Relaxed structures: In4NSbPAs

A uniaxial stress strained In4NSbPAs along [010]. Positive strain is tensile. Indices refer to the conventional cell of the ordered crystal (Cm). The atoms and the rest of the lattice relaxed, so that the only stress is the imposed one.

In4NSbPAs (Cm), relaxed in SOGGA (VASP):
{"group": "Cm", "cell": {"a": 13.619, "b": 4.084, "c": 7.229, "beta": 100.4}, "sites": [["As", "2a", 0.0566, 0, 0.6717], ["In", "2a", 0.0223, 0, 0.0133], ["In", "2a", 0.2505, 0, 0.6889], ["In", "2a", 0.2584, 0.5, 0.3023], ["In", "2a", 0.4702, 0, 0.4859], ["N", "2a", 0.3083, 0, 0.4289], ["P", "2a", 0.0688, 0.5, 0.2153], ["Sb", "2a", 0.3148, 0.5, 0.9437]]}

In4NSbPAs (Cm), relaxed in HISS+SOC (our DFT code):
{"group": "Cm", "cell": {"a": 13.613, "b": 4.127, "c": 7.159, "beta": 100.84}, "sites": [["As", "2a", 0.0557, 0, 0.6699], ["In", "2a", 0.0217, 0, 0.0135], ["In", "2a", 0.2509, 0, 0.6935], ["In", "2a", 0.2579, 0.5, 0.2981], ["In", "2a", 0.4706, 0, 0.4878], ["N", "2a", 0.3088, 0, 0.432], ["P", "2a", 0.0688, 0.5, 0.2142], ["Sb", "2a", 0.3155, 0.5, 0.941]]}

In4NSbPAs (Cm), relaxed in optB88-vdW (CP2K):
{"group": "Cm", "cell": {"a": 13.941, "b": 4.181, "c": 7.413, "beta": 100.18}, "sites": [["As", "2a", 0.0566, 0, 0.6712], ["In", "2a", 0.0219, 0, 0.0129], ["In", "2a", 0.251, 0, 0.6903], ["In", "2a", 0.2577, 0.5, 0.3014], ["In", "2a", 0.4705, 0, 0.4862], ["N", "2a", 0.3087, 0, 0.4305], ["P", "2a", 0.0684, 0.5, 0.2137], ["Sb", "2a", 0.3151, 0.5, 0.9438]]}

In4NSbPAs (Cm), -0.75% uniaxial strain along [010], relaxed in r2SCAN (our DFT code):
{"group": "Cm", "cell": {"a": 13.733, "b": 4.119, "c": 7.266, "beta": 100.45}, "sites": [["As", "2a", 0.0563, 0, 0.6712], ["In", "2a", 0.0215, 0, 0.0124], ["In", "2a", 0.2507, 0, 0.6919], ["In", "2a", 0.2581, 0.5, 0.2998], ["In", "2a", 0.4707, 0, 0.4869], ["N", "2a", 0.3088, 0, 0.4314], ["P", "2a", 0.0689, 0.5, 0.2141], ["Sb", "2a", 0.3151, 0.5, 0.9423]]}

In4NSbPAs (Cm), -0.75% uniaxial strain along [010], relaxed in PBEsol (our DFT code):
{"group": "Cm", "cell": {"a": 13.671, "b": 4.073, "c": 7.283, "beta": 100.04}, "sites": [["As", "2a", 0.0567, 0, 0.6721], ["In", "2a", 0.0217, 0, 0.0123], ["In", "2a", 0.2503, 0, 0.6888], ["In", "2a", 0.2583, 0.5, 0.3022], ["In", "2a", 0.4705, 0, 0.4856], ["N", "2a", 0.3088, 0, 0.4303], ["P", "2a", 0.0688, 0.5, 0.2146], ["Sb", "2a", 0.3148, 0.5, 0.9441]]}

In4NSbPAs (Cm), -0.75% uniaxial strain along [010], relaxed in HSE06 (our DFT code):
{"group": "Cm", "cell": {"a": 13.714, "b": 4.131, "c": 7.229, "beta": 100.68}, "sites": [["As", "2a", 0.0562, 0, 0.6705], ["In", "2a", 0.0217, 0, 0.0131], ["In", "2a", 0.2512, 0, 0.6932], ["In", "2a", 0.2576, 0.5, 0.2976], ["In", "2a", 0.4703, 0, 0.488], ["N", "2a", 0.3086, 0, 0.4314], ["P", "2a", 0.0686, 0.5, 0.2149], ["Sb", "2a", 0.3157, 0.5, 0.9414]]}

In4NSbPAs (Cm), -0.75% uniaxial strain along [010], relaxed in HISS+SOC (our DFT code):
{"group": "Cm", "cell": {"a": 13.621, "b": 4.095, "c": 7.183, "beta": 100.59}, "sites": [["As", "2a", 0.056, 0, 0.6705], ["In", "2a", 0.0214, 0, 0.0128], ["In", "2a", 0.2508, 0, 0.6931], ["In", "2a", 0.2578, 0.5, 0.298], ["In", "2a", 0.4706, 0, 0.4872], ["N", "2a", 0.3089, 0, 0.4324], ["P", "2a", 0.0689, 0.5, 0.2144], ["Sb", "2a", 0.3156, 0.5, 0.9416]]}

In4NSbPAs (Cm), -0.75% uniaxial strain along [010], relaxed in optB88-vdW (CP2K):
{"group": "Cm", "cell": {"a": 13.952, "b": 4.144, "c": 7.445, "beta": 99.9}, "sites": [["As", "2a", 0.0569, 0, 0.672], ["In", "2a", 0.0216, 0, 0.0122], ["In", "2a", 0.2508, 0, 0.6895], ["In", "2a", 0.2576, 0.5, 0.3014], ["In", "2a", 0.4706, 0, 0.4856], ["N", "2a", 0.3089, 0, 0.4308], ["P", "2a", 0.0685, 0.5, 0.214], ["Sb", "2a", 0.3151, 0.5, 0.9444]]}

In4NSbPAs (Cm), +0.75% uniaxial strain along [010], relaxed in r2SCAN (our DFT code):
{"group": "Cm", "cell": {"a": 13.718, "b": 4.182, "c": 7.222, "beta": 100.9}, "sites": [["As", "2a", 0.0558, 0, 0.6698], ["In", "2a", 0.022, 0, 0.0136], ["In", "2a", 0.2508, 0, 0.6925], ["In", "2a", 0.2585, 0.5, 0.3008], ["In", "2a", 0.4707, 0, 0.4874], ["N", "2a", 0.3085, 0, 0.431], ["P", "2a", 0.0687, 0.5, 0.2135], ["Sb", "2a", 0.3149, 0.5, 0.9415]]}

In4NSbPAs (Cm), +0.75% uniaxial strain along [010], relaxed in PBEsol (our DFT code):
{"group": "Cm", "cell": {"a": 13.656, "b": 4.134, "c": 7.219, "beta": 100.67}, "sites": [["As", "2a", 0.0564, 0, 0.6706], ["In", "2a", 0.0221, 0, 0.0135], ["In", "2a", 0.2509, 0, 0.6907], ["In", "2a", 0.2584, 0.5, 0.3015], ["In", "2a", 0.4704, 0, 0.4869], ["N", "2a", 0.3084, 0, 0.4297], ["P", "2a", 0.0685, 0.5, 0.2144], ["Sb", "2a", 0.3148, 0.5, 0.9425]]}

In4NSbPAs (Cm), +0.75% uniaxial strain along [010], relaxed in HSE06 (our DFT code):
{"group": "Cm", "cell": {"a": 13.697, "b": 4.193, "c": 7.189, "beta": 101.09}, "sites": [["As", "2a", 0.0556, 0, 0.6692], ["In", "2a", 0.0222, 0, 0.0143], ["In", "2a", 0.2513, 0, 0.6936], ["In", "2a", 0.258, 0.5, 0.2988], ["In", "2a", 0.4704, 0, 0.4884], ["N", "2a", 0.3084, 0, 0.4311], ["P", "2a", 0.0685, 0.5, 0.2141], ["Sb", "2a", 0.3155, 0.5, 0.9405]]}

In4NSbPAs (Cm), +0.75% uniaxial strain along [010], relaxed in HISS+SOC (our DFT code):
{"group": "Cm", "cell": {"a": 13.604, "b": 4.157, "c": 7.143, "beta": 101.0}, "sites": [["As", "2a", 0.0554, 0, 0.6692], ["In", "2a", 0.022, 0, 0.014], ["In", "2a", 0.2509, 0, 0.6938], ["In", "2a", 0.2582, 0.5, 0.299], ["In", "2a", 0.4707, 0, 0.4877], ["N", "2a", 0.3088, 0, 0.4321], ["P", "2a", 0.0688, 0.5, 0.2135], ["Sb", "2a", 0.3153, 0.5, 0.9407]]}

In4NSbPAs (Cm), +0.75% uniaxial strain along [010], relaxed in optB88-vdW (CP2K):
{"group": "Cm", "cell": {"a": 13.937, "b": 4.207, "c": 7.383, "beta": 100.48}, "sites": [["As", "2a", 0.0565, 0, 0.6706], ["In", "2a", 0.0221, 0, 0.0133], ["In", "2a", 0.2513, 0, 0.6913], ["In", "2a", 0.2577, 0.5, 0.3007], ["In", "2a", 0.4705, 0, 0.4869], ["N", "2a", 0.3086, 0, 0.4303], ["P", "2a", 0.0683, 0.5, 0.2138], ["Sb", "2a", 0.3151, 0.5, 0.9429]]}

In4NSbPAs (Cm), +1.5% uniaxial strain along [010], relaxed in r2SCAN (our DFT code):
{"group": "Cm", "cell": {"a": 13.71, "b": 4.213, "c": 7.2, "beta": 101.14}, "sites": [["As", "2a", 0.0555, 0, 0.6691], ["In", "2a", 0.0223, 0, 0.0143], ["In", "2a", 0.2508, 0, 0.6927], ["In", "2a", 0.2587, 0.5, 0.3012], ["In", "2a", 0.4707, 0, 0.4877], ["N", "2a", 0.3084, 0, 0.4307], ["P", "2a", 0.0687, 0.5, 0.2132], ["Sb", "2a", 0.3149, 0.5, 0.941]]}

In4NSbPAs (Cm), +1.5% uniaxial strain along [010], relaxed in PBEsol (our DFT code):
{"group": "Cm", "cell": {"a": 13.648, "b": 4.165, "c": 7.193, "beta": 100.91}, "sites": [["As", "2a", 0.0561, 0, 0.6699], ["In", "2a", 0.0224, 0, 0.0142], ["In", "2a", 0.251, 0, 0.6913], ["In", "2a", 0.2586, 0.5, 0.3018], ["In", "2a", 0.4704, 0, 0.4873], ["N", "2a", 0.3082, 0, 0.4294], ["P", "2a", 0.0685, 0.5, 0.2142], ["Sb", "2a", 0.3148, 0.5, 0.9419]]}

In4NSbPAs (Cm), +1.5% uniaxial strain along [010], relaxed in SOGGA (VASP):
{"group": "Cm", "cell": {"a": 13.609, "b": 4.137, "c": 7.178, "beta": 100.91}, "sites": [["As", "2a", 0.0562, 0, 0.6704], ["In", "2a", 0.0228, 0, 0.0145], ["In", "2a", 0.2508, 0, 0.6901], ["In", "2a", 0.2586, 0.5, 0.302], ["In", "2a", 0.4702, 0, 0.487], ["N", "2a", 0.308, 0, 0.4283], ["P", "2a", 0.0686, 0.5, 0.2153], ["Sb", "2a", 0.3149, 0.5, 0.9424]]}

In4NSbPAs (Cm), +1.5% uniaxial strain along [010], relaxed in HSE06 (our DFT code):
{"group": "Cm", "cell": {"a": 13.689, "b": 4.224, "c": 7.171, "beta": 101.28}, "sites": [["As", "2a", 0.0554, 0, 0.6686], ["In", "2a", 0.0225, 0, 0.0149], ["In", "2a", 0.2512, 0, 0.6935], ["In", "2a", 0.2583, 0.5, 0.2997], ["In", "2a", 0.4705, 0, 0.4885], ["N", "2a", 0.3084, 0, 0.431], ["P", "2a", 0.0685, 0.5, 0.2136], ["Sb", "2a", 0.3152, 0.5, 0.9402]]}

In4NSbPAs (Cm), +1.5% uniaxial strain along [010], relaxed in HISS+SOC (our DFT code):
{"group": "Cm", "cell": {"a": 13.596, "b": 4.188, "c": 7.125, "beta": 101.19}, "sites": [["As", "2a", 0.0552, 0, 0.6685], ["In", "2a", 0.0222, 0, 0.0146], ["In", "2a", 0.2508, 0, 0.6938], ["In", "2a", 0.2585, 0.5, 0.2999], ["In", "2a", 0.4707, 0, 0.4878], ["N", "2a", 0.3087, 0, 0.4321], ["P", "2a", 0.0688, 0.5, 0.213], ["Sb", "2a", 0.3151, 0.5, 0.9404]]}

In4NSbPAs (Cm), +1.5% uniaxial strain along [010], relaxed in optB88-vdW (CP2K):
{"group": "Cm", "cell": {"a": 13.929, "b": 4.238, "c": 7.359, "beta": 100.72}, "sites": [["As", "2a", 0.0563, 0, 0.67], ["In", "2a", 0.0223, 0, 0.0139], ["In", "2a", 0.2514, 0, 0.6917], ["In", "2a", 0.2578, 0.5, 0.301], ["In", "2a", 0.4705, 0, 0.4873], ["N", "2a", 0.3084, 0, 0.4301], ["P", "2a", 0.0682, 0.5, 0.2136], ["Sb", "2a", 0.315, 0.5, 0.9424]]}

In4NSbPAs (Cm), +1.5% uniaxial strain along [010], other dimensions held, relaxed in r2SCAN (our DFT code):
{"group": "Cm", "cell": {"a": 13.726, "b": 4.213, "c": 7.243, "beta": 100.68}, "sites": [["As", "2a", 0.0556, 0, 0.6693], ["In", "2a", 0.022, 0, 0.0138], ["In", "2a", 0.251, 0, 0.693], ["In", "2a", 0.2586, 0.5, 0.3011], ["In", "2a", 0.4709, 0, 0.4878], ["N", "2a", 0.3087, 0, 0.4315], ["P", "2a", 0.0686, 0.5, 0.2125], ["Sb", "2a", 0.3147, 0.5, 0.9409]]}

In4NSbPAs (Cm), +1.5% uniaxial strain along [010], other dimensions held, relaxed in PBEsol (our DFT code):
{"group": "Cm", "cell": {"a": 13.662, "b": 4.165, "c": 7.249, "beta": 100.37}, "sites": [["As", "2a", 0.056, 0, 0.6703], ["In", "2a", 0.022, 0, 0.0137], ["In", "2a", 0.2511, 0, 0.6913], ["In", "2a", 0.2586, 0.5, 0.302], ["In", "2a", 0.4708, 0, 0.4873], ["N", "2a", 0.3086, 0, 0.4303], ["P", "2a", 0.0684, 0.5, 0.2132], ["Sb", "2a", 0.3144, 0.5, 0.9419]]}

In4NSbPAs (Cm), +1.5% uniaxial strain along [010], other dimensions held, relaxed in HSE06 (our DFT code):
{"group": "Cm", "cell": {"a": 13.706, "b": 4.224, "c": 7.207, "beta": 100.91}, "sites": [["As", "2a", 0.0554, 0, 0.6687], ["In", "2a", 0.0222, 0, 0.0145], ["In", "2a", 0.2514, 0, 0.694], ["In", "2a", 0.2581, 0.5, 0.2993], ["In", "2a", 0.4707, 0, 0.4887], ["N", "2a", 0.3086, 0, 0.4316], ["P", "2a", 0.0684, 0.5, 0.2131], ["Sb", "2a", 0.3152, 0.5, 0.9401]]}

In4NSbPAs (Cm), +1.5% uniaxial strain along [010], other dimensions held, relaxed in HISS+SOC (our DFT code):
{"group": "Cm", "cell": {"a": 13.615, "b": 4.188, "c": 7.163, "beta": 100.82}, "sites": [["As", "2a", 0.0552, 0, 0.6688], ["In", "2a", 0.0219, 0, 0.0142], ["In", "2a", 0.251, 0, 0.6942], ["In", "2a", 0.2583, 0.5, 0.2994], ["In", "2a", 0.4709, 0, 0.488], ["N", "2a", 0.3089, 0, 0.4327], ["P", "2a", 0.0686, 0.5, 0.2126], ["Sb", "2a", 0.3151, 0.5, 0.9402]]}

In4NSbPAs (Cm), +1.5% uniaxial strain along [010], other dimensions held, relaxed in optB88-vdW (CP2K):
{"group": "Cm", "cell": {"a": 13.943, "b": 4.238, "c": 7.421, "beta": 100.11}, "sites": [["As", "2a", 0.0562, 0, 0.6704], ["In", "2a", 0.0219, 0, 0.0135], ["In", "2a", 0.2515, 0, 0.6918], ["In", "2a", 0.2578, 0.5, 0.3013], ["In", "2a", 0.4709, 0, 0.4872], ["N", "2a", 0.3088, 0, 0.4309], ["P", "2a", 0.0681, 0.5, 0.2126], ["Sb", "2a", 0.3147, 0.5, 0.9423]]}
